Monoclinic LaBS3 from first principles

The starting structure is a calculated one from the Alexandria database (agm003707795).

The geometry is from HSE06 (our DFT code, 420 eV cutoff) under symmetry constraints. Values from r2SCAN (our DFT code) and the machine-learned potential SevenNet-0 follow a separate relaxation.

Computing times, on virtual CPUs of a shared AMD EPYC server
Method | k-points | One run
HSE06 (our DFT code) | 5×4×4 | 60 s on 2 CPUs
HSE06 (VASP) | 3×3×3 | not given
r2SCAN (our DFT code) | 5×4×4 | 47 s on 1 CPU
LAK (VASP) | 5×4×4 | not given
TASK (VASP) | 5×4×4 | not given
HISS (our DFT code) | 3×3×2 | 55 s on 1 CPU
SevenNet-0 | n/a | under 1 s on 1 CPU
One run is the wall time to compute the 10-atom cell from scratch, at fixed geometry with those k-points, plus any analysis of its bands, orbitals and charges, which differs between methods. Semilocal runs correct the energies, forces and stresses of HSE06 (VASP) for a coarse k-mesh, and a single run's time leaves them out.

The formation energy's elemental references include the S8 molecule.

data_LaBS3
_symmetry_space_group_name_H-M 'P21/m'
_symmetry_Int_Tables_number 11
_cell_length_a 5.377
_cell_length_b 6.155
_cell_length_c 7.029
_cell_angle_alpha 90
_cell_angle_beta 109.05
_cell_angle_gamma 90
loop_
_atom_site_label
_atom_site_fract_x
_atom_site_fract_y
_atom_site_fract_z
B1 0.2137 0.25 0.7587
S1 0.0655 0.75 0.1513
S2 0.6828 0.0053 0.3147
La1 0.1491 0.25 0.2937

Property | Method and value
Band gap (eV) | HSE06 gives 2.28, r2SCAN gives 1.70
Formation energy (eV/atom) | HSE06 gives −1.434, r2SCAN gives −1.516, SevenNet-0 gives −1.323
Volume per atom (Å³) | HSE06 gives 21.98, r2SCAN gives 21.99, SevenNet-0 gives 21.92
Bulk modulus (GPa) | SevenNet-0 gives 37
Harmonic-mean electron mass (m_e) | r2SCAN gives 0.942
Harmonic-mean hole mass (m_e) | r2SCAN gives 0.57

In HSE06 the gap is nearly direct. TASK in the program VASP disagrees on the harmonic-mean electron mass, giving 1.295 m_e.

A sample of this composition has been made, with a cell that fits Pna21 (Breton et al., 2022).

At 0 K, PBEsol in our DFT code finds no imaginary vibration at the zone centre.